Relaxed structures: Cd3Hg2ZnTe6

The amount of In in Cd3Hg2ZnTe6 was varied, by putting it in place of one Hg atom (site 2 of 2) in cells of 48 and 24 atoms. In each cell the atoms and the lattice relaxed.

In substituting for Hg (site 2 of 2) in Cd3Hg2ZnTe6 (P3m1), 12.5% In, relaxed in PBE:
{"group": "P3m1", "cell": {"a": 9.301, "c": 22.813}, "sites": [["Cd", "1a", 0, 0, 0.1618], ["Cd", "1a", 0, 0, 0.4989], ["Cd", "1b", "1/3", "2/3", 0.6671], ["Cd", "3d", 0.3328, 0.1664, 0.6683], ["Cd", "3d", 0.5001, 0.0001, 0.4992], ["Cd", "3d", 0.5004, 0.0007, 0.1617], ["Hg", "1b", "1/3", "2/3", 0.33], ["Hg", "3d", 0.0078, 0.5039, 0.8428], ["Hg", "3d", 0.3334, 0.1667, 0.3299], ["In", "1a", 0, 0, 0.837], ["Te", "1a", 0, 0, 0.2872], ["Te", "1a", 0, 0, 0.6258], ["Te", "1a", 0, 0, 0.9651], ["Te", "1b", "1/3", "2/3", 0.1188], ["Te", "1b", "1/3", "2/3", 0.4569], ["Te", "1b", "1/3", "2/3", 0.7937], ["Te", "3d", 0, 0.5, 0.2872], ["Te", "3d", 0.0008, 0.5004, 0.9676], ["Te", "3d", 0.3329, 0.1665, 0.1176], ["Te", "3d", 0.3334, 0.1667, 0.4568], ["Te", "3d", 0.3385, 0.1692, 0.7955], ["Te", "3d", 0.5003, 0.0007, 0.6258], ["Zn", "1b", "1/3", "2/3", 0.0012], ["Zn", "3d", 0.3356, 0.1678, 0.9997]]}

In substituting for Hg (site 2 of 2) in Cd3Hg2ZnTe6 (P3m1), 25% In, spin-polarized, relaxed in PBE:
24
Lattice="4.6566 0 0 -2.3283 4.0327 0 0 0 45.8449" pbc="T T T"
Te 0 2.688 2.658
Cd 2.328 1.344 3.631
Te 2.328 1.344 6.508
Hg 0 2.688 7.471
Te 0 2.688 10.383
Cd 2.328 1.344 11.33
Te 2.328 1.344 14.235
Cd 0 2.688 15.177
Te 0 2.688 18.108
In 2.328 1.344 19.294
Te 2.328 1.344 22.292
Zn 0 2.688 23.07
Te 0 2.688 25.737
Cd 2.328 1.344 26.742
Te 2.328 1.344 29.586
Hg 0 2.688 30.6
Te 0 2.688 33.465
Cd 2.328 1.344 34.451
Te 2.328 1.344 37.311
Cd 0 2.688 38.296
Te 0 2.688 41.157
Hg 2.328 1.344 42.169
Te 2.328 1.344 45.048
Zn 0 2.688 45.802
